Relaxed structures: LiNbFeSn

Biaxial strain was applied to LiNbFeSn in the (001) plane. Positive strain is tensile. The atoms and the rest of the lattice relaxed, so that the only stress is the imposed one.

LiNbFeSn (F-43m), relaxed in PBEsol (GPAW):
{"group": "F-43m", "cell": {"a": 6.092}, "sites": [["Fe", "4b", 0, 0, 0.5], ["Li", "4a", 0, 0, 0], ["Nb", "4c", 0.25, 0.25, 0.25], ["Sn", "4d", 0.25, 0.25, 0.75]]}

LiNbFeSn (F-43m), relaxed in optB86b-vdW (VASP):
{"group": "F-43m", "cell": {"a": 6.135}, "sites": [["Fe", "4b", 0, 0, 0.5], ["Li", "4a", 0, 0, 0], ["Nb", "4c", 0.25, 0.25, 0.25], ["Sn", "4d", 0.25, 0.25, 0.75]]}

LiNbFeSn (F-43m), -0.5% biaxial strain in the (001) plane, relaxed in HSE06 (VASP):
{"group": "I-4m2", "cell": {"a": 4.273, "c": 6.097}, "sites": [["Fe", "2b", 0, 0, 0.5], ["Li", "2a", 0, 0, 0], ["Nb", "2d", 0, 0.5, 0.75], ["Sn", "2c", 0, 0.5, 0.25]]}

LiNbFeSn (F-43m), -0.5% biaxial strain in the (001) plane, relaxed in PBEsol (GPAW):
{"group": "I-4m2", "cell": {"a": 4.286, "c": 6.117}, "sites": [["Fe", "2b", 0, 0, 0.5], ["Li", "2a", 0, 0, 0], ["Nb", "2d", 0, 0.5, 0.75], ["Sn", "2c", 0, 0.5, 0.25]]}

LiNbFeSn (F-43m), -0.5% biaxial strain in the (001) plane, relaxed in r2SCAN (VASP):
{"group": "I-4m2", "cell": {"a": 4.306, "c": 6.144}, "sites": [["Fe", "2b", 0, 0, 0.5], ["Li", "2a", 0, 0, 0], ["Nb", "2d", 0, 0.5, 0.75], ["Sn", "2c", 0, 0.5, 0.25]]}

LiNbFeSn (F-43m), -0.5% biaxial strain in the (001) plane, relaxed in optB86b-vdW (VASP):
{"group": "I-4m2", "cell": {"a": 4.317, "c": 6.161}, "sites": [["Fe", "2b", 0, 0, 0.5], ["Li", "2a", 0, 0, 0], ["Nb", "2d", 0, 0.5, 0.75], ["Sn", "2c", 0, 0.5, 0.25]]}

LiNbFeSn (F-43m), +0.5% biaxial strain in the (001) plane, relaxed in HSE06 (VASP):
{"group": "I-4m2", "cell": {"a": 4.316, "c": 6.051}, "sites": [["Fe", "2b", 0, 0, 0.5], ["Li", "2a", 0, 0, 0], ["Nb", "2d", 0, 0.5, 0.75], ["Sn", "2c", 0, 0.5, 0.25]]}

LiNbFeSn (F-43m), +0.5% biaxial strain in the (001) plane, relaxed in PBEsol (GPAW):
{"group": "I-4m2", "cell": {"a": 4.329, "c": 6.067}, "sites": [["Fe", "2b", 0, 0, 0.5], ["Li", "2a", 0, 0, 0], ["Nb", "2d", 0, 0.5, 0.75], ["Sn", "2c", 0, 0.5, 0.25]]}

LiNbFeSn (F-43m), +0.5% biaxial strain in the (001) plane, relaxed in r2SCAN (VASP):
{"group": "I-4m2", "cell": {"a": 4.349, "c": 6.097}, "sites": [["Fe", "2b", 0, 0, 0.5], ["Li", "2a", 0, 0, 0], ["Nb", "2d", 0, 0.5, 0.75], ["Sn", "2c", 0, 0.5, 0.25]]}

LiNbFeSn (F-43m), +0.5% biaxial strain in the (001) plane, relaxed in optB86b-vdW (VASP):
{"group": "I-4m2", "cell": {"a": 4.36, "c": 6.11}, "sites": [["Fe", "2b", 0, 0, 0.5], ["Li", "2a", 0, 0, 0], ["Nb", "2d", 0, 0.5, 0.75], ["Sn", "2c", 0, 0.5, 0.25]]}

LiNbFeSn (F-43m), +1% biaxial strain in the (001) plane, relaxed in HSE06 (VASP):
{"group": "I-4m2", "cell": {"a": 4.338, "c": 6.03}, "sites": [["Fe", "2b", 0, 0, 0.5], ["Li", "2a", 0, 0, 0], ["Nb", "2c", 0, 0.5, 0.25], ["Sn", "2d", 0, 0.5, 0.75]]}

LiNbFeSn (F-43m), +1% biaxial strain in the (001) plane, relaxed in PBEsol (GPAW):
{"group": "I-4m2", "cell": {"a": 4.35, "c": 6.043}, "sites": [["Fe", "2b", 0, 0, 0.5], ["Li", "2a", 0, 0, 0], ["Nb", "2c", 0, 0.5, 0.25], ["Sn", "2d", 0, 0.5, 0.75]]}

LiNbFeSn (F-43m), +1% biaxial strain in the (001) plane, relaxed in r2SCAN (VASP):
{"group": "I-4m2", "cell": {"a": 4.371, "c": 6.074}, "sites": [["Fe", "2b", 0, 0, 0.5], ["Li", "2a", 0, 0, 0], ["Nb", "2d", 0, 0.5, 0.75], ["Sn", "2c", 0, 0.5, 0.25]]}

LiNbFeSn (F-43m), +1% biaxial strain in the (001) plane, relaxed in optB86b-vdW (VASP):
{"group": "I-4m2", "cell": {"a": 4.382, "c": 6.085}, "sites": [["Fe", "2b", 0, 0, 0.5], ["Li", "2a", 0, 0, 0], ["Nb", "2d", 0, 0.5, 0.75], ["Sn", "2c", 0, 0.5, 0.25]]}

LiNbFeSn (F-43m), +1% biaxial strain in the (001) plane, other dimensions held, relaxed in HSE06 (VASP):
{"group": "I-4m2", "cell": {"a": 4.338, "c": 6.074}, "sites": [["Fe", "2b", 0, 0, 0.5], ["Li", "2a", 0, 0, 0], ["Nb", "2c", 0, 0.5, 0.25], ["Sn", "2d", 0, 0.5, 0.75]]}

LiNbFeSn (F-43m), +1% biaxial strain in the (001) plane, other dimensions held, relaxed in PBEsol (GPAW):
{"group": "I-4m2", "cell": {"a": 4.35, "c": 6.092}, "sites": [["Fe", "2b", 0, 0, 0.5], ["Li", "2a", 0, 0, 0], ["Nb", "2c", 0, 0.5, 0.25], ["Sn", "2d", 0, 0.5, 0.75]]}

LiNbFeSn (F-43m), +1% biaxial strain in the (001) plane, other dimensions held, relaxed in r2SCAN (VASP):
{"group": "I-4m2", "cell": {"a": 4.371, "c": 6.12}, "sites": [["Fe", "2b", 0, 0, 0.5], ["Li", "2a", 0, 0, 0], ["Nb", "2d", 0, 0.5, 0.75], ["Sn", "2c", 0, 0.5, 0.25]]}

LiNbFeSn (F-43m), +1% biaxial strain in the (001) plane, other dimensions held, relaxed in optB86b-vdW (VASP):
{"group": "I-4m2", "cell": {"a": 4.382, "c": 6.135}, "sites": [["Fe", "2b", 0, 0, 0.5], ["Li", "2a", 0, 0, 0], ["Nb", "2d", 0, 0.5, 0.75], ["Sn", "2c", 0, 0.5, 0.25]]}
